Orthorhombic WV3O8 from first principles

The starting structure is that of VO2 (P4_2/mnm), with 1/4 of the V replaced by W in one ordered arrangement.

Method
The geometry is from PBE (VASP, 520 eV cutoff) under symmetry constraints. Values from the machine-learned potential MACE-MPA-0 follow a separate relaxation.

Computing times, on virtual CPUs of a shared server
Method | k-points | One run
PBE (VASP) | 12×5×5 | 2.8 min on 8 CPUs
MACE-MPA-0 | n/a | under 1 s on 1 CPU
One run is the wall time to compute the 12-atom cell from scratch, at fixed geometry with those k-points, plus any analysis of its bands, orbitals and charges, which differs between methods.

A machine-learned potential finds that this structure, once disturbed, distorts and gains at least 6 meV per atom. The density of states is a broadened average over interpolated bands, and can be 20% or more from the value at the Fermi level itself. PBE often misses the gap of magnetic compounds like this one. The spins were started parallel, and another order may lie lower.

Structure
data_WV3O8
_symmetry_space_group_name_H-M 'Pmmm'
_symmetry_Int_Tables_number 47
_cell_length_a 2.865
_cell_length_b 6.574
_cell_length_c 6.665
_cell_angle_alpha 90
_cell_angle_beta 90
_cell_angle_gamma 90
loop_
_atom_site_label
_atom_site_fract_x
_atom_site_fract_y
_atom_site_fract_z
O1 0 0 0.2917
O2 0.5 0.293 0.5
O3 0 0.5 0.2013
O4 0.5 0.1984 0
V1 0 0 0
V2 0 0.5 0.5
V3 0.5 0.5 0
W1 0.5 0 0.5

Stability
At 0 K, MACE-MPA-0 finds it unstable, with imaginary vibration at the zone centre (down to 74i cm⁻¹).

Properties
Property | PBE | MACE-MPA-0
Formation energy (eV/atom) | −2.255 | n/a
Spin moment per atom (μB) | 0.35 | n/a
Volume per atom (Å³) | 10.46 | 10.98
Density of states within 0.4 eV of E_F (states/eV per atom) | 0.51 | n/a

It has no band gap in PBE, and the states at the Fermi level are mainly V d. Local-orbital PBE in the program CP2K has no result, as it didn't converge within the allowed steps.